Crystal record: SnGeAs2 (P3m1)

SnGeAs2 was modelled from PbGeN2 (P3m1; itself made from GaN by substitution) by replacing N by As, then replacing Pb by Sn.

How was it computed?
Structure relaxed by PBE+D3(BJ) in the program VASP. Also run on that structure: r2SCAN+D3(BJ) (GPAW).

Computing times, on virtual CPUs of a shared server
Method | k-points | One run
PBE+D3(BJ) (VASP) | 11×11×4 | not given
r2SCAN+D3(BJ) (GPAW) | 11×11×4 | 3.1 min on 2 CPUs
One run is the wall time to compute the 4-atom cell from scratch, at fixed geometry with those k-points, plus any analysis of its bands, orbitals and charges, which differs between methods.

A machine-learned potential finds that this structure, once disturbed, distorts and gains at least 49 meV per atom.

Where are the atoms?
data_SnGeAs2
_symmetry_space_group_name_H-M 'P3m1'
_symmetry_Int_Tables_number 156
_cell_length_a 3.934
_cell_length_b 3.934
_cell_length_c 8.758
_cell_angle_alpha 90
_cell_angle_beta 90
_cell_angle_gamma 120
loop_
_atom_site_label
_atom_site_fract_x
_atom_site_fract_y
_atom_site_fract_z
As1 0.3333 0.6667 0.9136
As2 0 0 0.3183
Ge1 0 0 0.0384
Sn1 0.3333 0.6667 0.4796

Sn has 3 As at 2.67 Å; Ge has 4 As at 2.45 to 2.52 Å.

What is known of its stability?
In PBE+D3(BJ) it is unstable against its elements.

What does the calculation predict?
Band gap (eV): PBE+D3(BJ) gives 0.00, r2SCAN+D3(BJ) gives 0.16
Formation energy (eV/atom): PBE+D3(BJ) gives 0.084
Volume per atom (Å³): PBE+D3(BJ) gives 29.35

It has no band gap in PBE+D3(BJ).